Computed properties of Ru3CoNi8 (Pmmm)

Ru3CoNi8 was derived from Fe3CoNi8 (Pmmm; itself made from Ni3Fe by substitution) by replacing Fe by Ru.

VASP relaxed the cell in PBEsol, with PBE PAW potentials (Co, Ni, Ru_pv), a 500 eV cutoff, Gaussian smearing of 0.1 eV. A copy was also relaxed with the machine-learned potential PET-OMat-S.

Computing times, on virtual CPUs of a shared server
Method | k-points | One run
PBEsol (VASP) | 9×9×3 | 4 min on 12 CPUs
PET-OMat-S | n/a | under 1 s on 1 CPU
One run is the wall time to compute the 12-atom cell from scratch, at fixed geometry with those k-points, plus any analysis of its bands, orbitals and charges, which differs between methods.

The density of states is a broadened average over interpolated bands, and can be 20% or more from the value at the Fermi level itself. The spins were started parallel, and another order may lie lower.

data_Ru3CoNi8
_symmetry_space_group_name_H-M 'Pmmm'
_symmetry_Int_Tables_number 47
_cell_length_a 3.534
_cell_length_b 3.565
_cell_length_c 10.612
_cell_angle_alpha 90
_cell_angle_beta 90
_cell_angle_gamma 90
loop_
_atom_site_label
_atom_site_fract_x
_atom_site_fract_y
_atom_site_fract_z
Ru1 0 0 0.3352
Ru2 0 0 0
Co1 0.5 0 0.5
Ni1 0 0.5 0.1672
Ni2 0.5 0.5 0.3346
Ni3 0.5 0 0.1661
Ni4 0.5 0.5 0
Ni5 0 0.5 0.5

At 0 K, PET-OMat-S finds no imaginary vibration in a supercell of 48 atoms. In PBEsol it is unstable against its elements.

Property | PBEsol | PET-OMat-S
Formation energy (eV/atom) | 0.154 | 0.153
Spin moment per atom (μB) | 0.20 | n/a
Volume per atom (Å³) | 11.14 | 11.67
Bulk modulus (GPa) | n/a | 199
Density of states within 0.4 eV of E_F (states/eV per atom) | 1.75 | n/a

It has no band gap in PBEsol, and the states at the Fermi level are mainly Ni d and Ru d. In Quantum ESPRESSO, PBEsol converged to another spin state.